Relaxed structures: Hf3S4Te2

In Hf3S4Te2, every Hf atom was replaced by Ti, Ge or Zr. Each began in the structure of Hf3S4Te2, and the atoms and the lattice relaxed within its symmetry.

Hf3S4Te2 (C2/m), relaxed in r2SCAN+D3(BJ) (our DFT code):
{"group": "C2/m", "cell": {"a": 15.075, "b": 3.717, "c": 8.923, "beta": 108.36}, "sites": [["Hf", "2b", 0, 0.5, 0], ["Hf", "4i", 0.1692, 0, 0.3407], ["S", "4i", 0.0491, 0.5, 0.3021], ["S", "4i", 0.2088, 0, 0.6341], ["Te", "4i", 0.1439, 0, 0.0035]]}

Hf3S4Te2 (C2/m), relaxed in HSE06+D3(BJ) (our DFT code):
{"group": "C2/m", "cell": {"a": 14.403, "b": 3.674, "c": 8.673, "beta": 106.37}, "sites": [["Hf", "2b", 0, 0.5, 0], ["Hf", "4i", 0.1669, 0, 0.3422], ["S", "4i", 0.0419, 0.5, 0.3069], ["S", "4i", 0.2059, 0, 0.6396], ["Te", "4i", 0.1489, 0, 0.002]]}

Hf3S4Te2 (C2/m), relaxed in optB88-vdW (CP2K):
{"group": "C2/m", "cell": {"a": 15.28, "b": 3.72, "c": 8.83, "beta": 108.33}, "sites": [["Hf", "2b", 0, 0.5, 0], ["Hf", "4i", 0.1689, 0, 0.3407], ["S", "4i", 0.0507, 0.5, 0.3063], ["S", "4i", 0.2103, 0, 0.6371], ["Te", "4i", 0.1419, 0, 0.9971]]}

Ti3S4Te2 (C2/m), relaxed in HSE06+D3(BJ) (our DFT code):
{"group": "C2/m", "cell": {"a": 14.095, "b": 3.402, "c": 8.297, "beta": 108.45}, "sites": [["S", "4i", 0.0453, 0.5, 0.3078], ["S", "4i", 0.2053, 0, 0.6398], ["Te", "4i", 0.1466, 0, 0.9986], ["Ti", "2b", 0, 0.5, 0], ["Ti", "4i", 0.1691, 0, 0.3457]]}

Ti3S4Te2 (C2/m), relaxed in optB88-vdW (CP2K):
{"group": "C2/m", "cell": {"a": 15.351, "b": 3.485, "c": 8.53, "beta": 110.86}, "sites": [["S", "4i", 0.055, 0.5, 0.3078], ["S", "4i", 0.2136, 0, 0.6406], ["Te", "4i", 0.1376, 0, 0.9934], ["Ti", "2b", 0, 0.5, 0], ["Ti", "4i", 0.1699, 0, 0.347]]}

Ge3S4Te2 (C2/m), unstable to distortion according to a learned potential, relaxed in rVV10 (our DFT code):
{"group": "C2/m", "cell": {"a": 15.886, "b": 3.454, "c": 8.829, "beta": 108.83}, "sites": [["Ge", "2b", 0, 0.5, 0], ["Ge", "4i", 0.1734, 0, 0.344], ["S", "4i", 0.0627, 0.5, 0.317], ["S", "4i", 0.2105, 0, 0.6317], ["Te", "4i", 0.1425, 0, 0.9925]]}

Ge3S4Te2 (C2/m), unstable to distortion according to a learned potential, relaxed in HSE06+D3(BJ) (our DFT code):
{"group": "C2/m", "cell": {"a": 14.862, "b": 3.378, "c": 8.565, "beta": 108.75}, "sites": [["Ge", "2b", 0, 0.5, 0], ["Ge", "4i", 0.1737, 0, 0.3398], ["S", "4i", 0.0577, 0.5, 0.311], ["S", "4i", 0.2067, 0, 0.6282], ["Te", "4i", 0.1439, 0, 0.9986]]}

Ge3S4Te2 (C2/m), unstable to distortion according to a learned potential, relaxed in optB88-vdW (CP2K):
{"group": "C2/m", "cell": {"a": 16.125, "b": 3.462, "c": 8.78, "beta": 109.52}, "sites": [["Ge", "2b", 0, 0.5, 0], ["Ge", "4i", 0.1735, 0, 0.343], ["S", "4i", 0.0647, 0.5, 0.3187], ["S", "4i", 0.2125, 0, 0.6328], ["Te", "4i", 0.14, 0, 0.9904]]}

Zr3S4Te2 (C2/m), relaxed in rVV10 (our DFT code):
{"group": "C2/m", "cell": {"a": 15.147, "b": 3.762, "c": 8.906, "beta": 106.7}, "sites": [["S", "4i", 0.0459, 0.5, 0.3064], ["S", "4i", 0.2098, 0, 0.6407], ["Te", "4i", 0.1462, 0, 0.9997], ["Zr", "2b", 0, 0.5, 0], ["Zr", "4i", 0.1668, 0, 0.3447]]}

Zr3S4Te2 (C2/m), relaxed in HSE06+D3(BJ) (our DFT code):
{"group": "C2/m", "cell": {"a": 14.263, "b": 3.681, "c": 8.649, "beta": 105.35}, "sites": [["S", "4i", 0.0388, 0.5, 0.308], ["S", "4i", 0.2061, 0, 0.6426], ["Te", "4i", 0.1512, 0, 0.0026], ["Zr", "2b", 0, 0.5, 0], ["Zr", "4i", 0.1652, 0, 0.3448]]}

Zr3S4Te2 (C2/m), relaxed in optB88-vdW (CP2K):
{"group": "C2/m", "cell": {"a": 15.392, "b": 3.732, "c": 8.869, "beta": 107.73}, "sites": [["S", "4i", 0.0488, 0.5, 0.3072], ["S", "4i", 0.2117, 0, 0.6407], ["Te", "4i", 0.143, 0, 0.9975], ["Zr", "2b", 0, 0.5, 0], ["Zr", "4i", 0.1676, 0, 0.3439]]}

Ti3S4Te2 (C2/m), held on the lattice of Hf3S4Te2, relaxed in r2SCAN+D3(BJ) (our DFT code):
{"group": "C2/m", "cell": {"a": 15.063, "b": 3.717, "c": 8.921, "beta": 108.32}, "sites": [["S", "4i", 0.0563, 0.5, 0.2946], ["S", "4i", 0.2141, 0, 0.6294], ["Te", "4i", 0.1392, 0, 0.0121], ["Ti", "2b", 0, 0.5, 0], ["Ti", "4i", 0.1691, 0, 0.3522]]}

Ti3S4Te2 (C2/m), held on the lattice of Hf3S4Te2, relaxed in rVV10 (our DFT code):
{"group": "C2/m", "cell": {"a": 15.211, "b": 3.739, "c": 8.906, "beta": 107.63}, "sites": [["S", "4i", 0.0566, 0.5, 0.2968], ["S", "4i", 0.2142, 0, 0.6329], ["Te", "4i", 0.1394, 0, 0.0068], ["Ti", "2b", 0, 0.5, 0], ["Ti", "4i", 0.1687, 0, 0.3549]]}

Ti3S4Te2 (C2/m), held on the lattice of Hf3S4Te2, relaxed in HSE06+D3(BJ) (our DFT code):
{"group": "C2/m", "cell": {"a": 14.405, "b": 3.674, "c": 8.668, "beta": 106.33}, "sites": [["S", "4i", 0.0517, 0.5, 0.2983], ["S", "4i", 0.2109, 0, 0.6325], ["Te", "4i", 0.1437, 0, 0.0108], ["Ti", "2b", 0, 0.5, 0], ["Ti", "4i", 0.1686, 0, 0.3507]]}

Ti3S4Te2 (C2/m), held on the lattice of Hf3S4Te2, relaxed in optB88-vdW (CP2K):
{"group": "C2/m", "cell": {"a": 15.279, "b": 3.72, "c": 8.832, "beta": 108.34}, "sites": [["S", "4i", 0.0574, 0.5, 0.2987], ["S", "4i", 0.2152, 0, 0.6333], ["Te", "4i", 0.1376, 0, 0.0054], ["Ti", "2b", 0, 0.5, 0], ["Ti", "4i", 0.1689, 0, 0.3535]]}
